Relaxed structures: WCu

Films of WCu with (100) faces were cut to different thicknesses. Each has the bulk's composition, and bare surfaces. The in-plane lattice was held at the bulk's, and all atoms relaxed.

The (100) surface of WCu (P4/nmm), 4.8 Å film, relaxed in PBEsol (GPAW):
6
Lattice="3.1777 0 0 0 5.499 0 0 0 16.1771" pbc="T T F"
Cu 1.589 0.64 6.471
W 1.589 3.406 6.845
W 0 1.901 8.089
Cu 0 4.998 8.089
W 1.589 3.406 9.332
Cu 1.589 0.64 9.706

The (100) surface of WCu (P4/nmm), 6.4 Å film, relaxed in PBEsol (GPAW):
8
Lattice="3.1777 0 0 0 5.499 0 0 0 17.7656" pbc="T T F"
Cu 1.589 0.564 6.569
W 1.589 3.35 6.704
W 0 2.026 7.99
Cu 0 4.899 8.079
Cu 1.589 0.6 9.687
W 1.589 3.473 9.776
W 0 2.15 11.062
Cu 0 4.935 11.197

The (100) surface of WCu (P4/nmm), 7.9 Å film, relaxed in PBEsol (GPAW):
10
Lattice="3.1777 0 0 0 5.499 0 0 0 19.3541" pbc="T T F"
Cu 1.589 0.561 6.611
W 1.589 3.41 6.672
W 0 2.076 7.995
Cu 0 4.921 8.162
Cu 1.589 0.631 9.677
W 1.589 3.422 9.677
Cu 0 4.921 11.193
W 0 2.076 11.359
Cu 1.589 0.561 12.743
W 1.589 3.41 12.682

The (100) surface of WCu (P4/nmm), 9.5 Å film, relaxed in PBEsol (GPAW):
12
Lattice="3.1777 0 0 0 5.499 0 0 0 20.9426" pbc="T T F"
Cu 1.589 0.518 6.611
W 1.589 3.32 6.673
W 0 2.02 7.999
Cu 0 4.848 8.12
Cu 1.589 0.56 9.684
W 1.589 3.423 9.769
W 0 2.076 11.173
Cu 0 4.939 11.259
Cu 1.589 0.651 12.823
W 1.589 3.479 12.944
W 0 2.179 14.27
Cu 0 4.981 14.332
